Relaxed structures: Ti3TaRu3Co

One point defect at a time was put into Ti3TaRu3Co: Ti vacancy (site 1 of 3); Ti vacancy (site 3 of 3); Co-on-Ru antisite (next to 1 Co, 5 Ru and 8 Ti). The perfect cell has 32 atoms. Its lattice was held, and the atoms relaxed.

A neutral Ti vacancy (site 1 of 3) in Ti3TaRu3Co (P4mm), 32-atom cell, spin-polarized, relaxed in PBEsol:
{"group": "I4mm", "cell": {"a": 6.092, "c": 24.38}, "sites": [["Co", "8c", 0.249, 0.249, 0.6891], ["Ru", "8c", 0.2493, 0.2493, 0.3111], ["Ru", "8c", 0.2495, 0.2495, 0.5622], ["Ru", "8c", 0.2499, 0.2499, 0.4372], ["Ta", "2a", 0, 0, 0.1256], ["Ta", "2a", 0, 0, 0.6255], ["Ta", "4b", 0, 0.5, 0.1264], ["Ti", "2a", 0, 0, 0.2499], ["Ti", "2a", 0, 0, 0.3782], ["Ti", "2a", 0, 0, 0.75], ["Ti", "2a", 0, 0, 0.8764], ["Ti", "2a", 0, 0, 0.9982], ["Ti", "4b", 0, 0.5, 0.2497], ["Ti", "4b", 0, 0.5, 0.3753], ["Ti", "4b", 0, 0.5, 0.4984]]}

A neutral Ti vacancy (site 1 of 3) in Ti3TaRu3Co (P4mm), 32-atom cell, spin-polarized, relaxed in r2SCAN (doubtful):
{"group": "I4mm", "cell": {"a": 6.139, "c": 24.601}, "sites": [["Co", "8c", 0.2498, 0.2498, 0.6888], ["Ru", "8c", 0.2491, 0.2491, 0.9371], ["Ru", "8c", 0.2493, 0.2493, 0.0623], ["Ru", "8c", 0.2493, 0.2493, 0.3117], ["Ta", "2a", 0, 0, 0.1248], ["Ta", "2a", 0, 0, 0.624], ["Ta", "4b", 0, 0.5, 0.1255], ["Ti", "2a", 0, 0, 0.2508], ["Ti", "2a", 0, 0, 0.3791], ["Ti", "2a", 0, 0, 0.7504], ["Ti", "2a", 0, 0, 0.8767], ["Ti", "2a", 0, 0, 0.9978], ["Ti", "4b", 0, 0.5, 0.2502], ["Ti", "4b", 0, 0.5, 0.3754], ["Ti", "4b", 0, 0.5, 0.4981]]}

A neutral Ti vacancy (site 3 of 3) in Ti3TaRu3Co (P4mm), 32-atom cell, spin-polarized, relaxed in PBEsol:
{"group": "I4mm", "cell": {"a": 6.092, "c": 24.38}, "sites": [["Co", "8c", 0.2471, 0.2471, 0.1894], ["Ru", "8c", 0.249, 0.249, 0.5625], ["Ru", "8c", 0.2495, 0.2495, 0.8109], ["Ru", "8c", 0.2496, 0.2496, 0.9367], ["Ta", "2a", 0, 0, 0.1281], ["Ta", "2a", 0, 0, 0.6288], ["Ta", "4b", 0, 0.5, 0.1283], ["Ti", "2a", 0, 0, 0.2538], ["Ti", "2a", 0, 0, 0.4944], ["Ti", "2a", 0, 0, 0.752], ["Ti", "2a", 0, 0, 0.874], ["Ti", "2a", 0, 0, 0.9962], ["Ti", "4b", 0, 0.5, 0.2511], ["Ti", "4b", 0, 0.5, 0.3739], ["Ti", "4b", 0, 0.5, 0.4973]]}

A neutral Ti vacancy (site 3 of 3) in Ti3TaRu3Co (P4mm), 32-atom cell, spin-polarized, relaxed in r2SCAN (doubtful):
{"group": "I4mm", "cell": {"a": 6.139, "c": 24.601}, "sites": [["Co", "8c", 0.2488, 0.2488, 0.1894], ["Ru", "8c", 0.2487, 0.2487, 0.9372], ["Ru", "8c", 0.2489, 0.2489, 0.8118], ["Ru", "8c", 0.2492, 0.2492, 0.5621], ["Ta", "2a", 0, 0, 0.127], ["Ta", "2a", 0, 0, 0.6269], ["Ta", "4b", 0, 0.5, 0.127], ["Ti", "2a", 0, 0, 0.2545], ["Ti", "2a", 0, 0, 0.4936], ["Ti", "2a", 0, 0, 0.7526], ["Ti", "2a", 0, 0, 0.874], ["Ti", "2a", 0, 0, 0.9957], ["Ti", "4b", 0, 0.5, 0.2515], ["Ti", "4b", 0, 0.5, 0.3742], ["Ti", "4b", 0, 0.5, 0.497]]}

A neutral Co-on-Ru antisite (next to 1 Co, 5 Ru and 8 Ti) in Ti3TaRu3Co (P4mm), 32-atom cell, spin-polarized, relaxed in PBEsol:
{"group": "I4mm", "cell": {"a": 6.092, "c": 24.38}, "sites": [["Co", "2a", 0, 0, 0.4402], ["Co", "2a", 0, 0, 0.5625], ["Co", "2a", 0, 0, 0.9411], ["Co", "4b", 0, 0.5, 0.4407], ["Ru", "2a", 0, 0, 0.0616], ["Ru", "2a", 0, 0, 0.1866], ["Ru", "2a", 0, 0, 0.3114], ["Ru", "2a", 0, 0, 0.6862], ["Ru", "2a", 0, 0, 0.8113], ["Ru", "4b", 0, 0.5, 0.0617], ["Ru", "4b", 0, 0.5, 0.1865], ["Ru", "4b", 0, 0.5, 0.3114], ["Ta", "8c", 0.2497, 0.2497, 0.8778], ["Ti", "8c", 0.2485, 0.2485, 0.5002], ["Ti", "8c", 0.249, 0.249, 0.6234], ["Ti", "8c", 0.2499, 0.2499, 0.2482]]}

A neutral Co-on-Ru antisite (next to 1 Co, 5 Ru and 8 Ti) in Ti3TaRu3Co (P4mm), 32-atom cell, spin-polarized, relaxed in r2SCAN:
{"group": "I4mm", "cell": {"a": 6.139, "c": 24.601}, "sites": [["Co", "2a", 0, 0, 0.4395], ["Co", "2a", 0, 0, 0.5628], ["Co", "2a", 0, 0, 0.9402], ["Co", "4b", 0, 0.5, 0.4399], ["Ru", "2a", 0, 0, 0.0621], ["Ru", "2a", 0, 0, 0.1869], ["Ru", "2a", 0, 0, 0.3116], ["Ru", "2a", 0, 0, 0.6865], ["Ru", "2a", 0, 0, 0.8114], ["Ru", "4b", 0, 0.5, 0.0623], ["Ru", "4b", 0, 0.5, 0.1869], ["Ru", "4b", 0, 0.5, 0.3114], ["Ta", "8c", 0.2497, 0.2497, 0.8773], ["Ti", "8c", 0.2491, 0.2491, 0.5002], ["Ti", "8c", 0.2491, 0.2491, 0.6237], ["Ti", "8c", 0.2499, 0.2499, 0.2483]]}
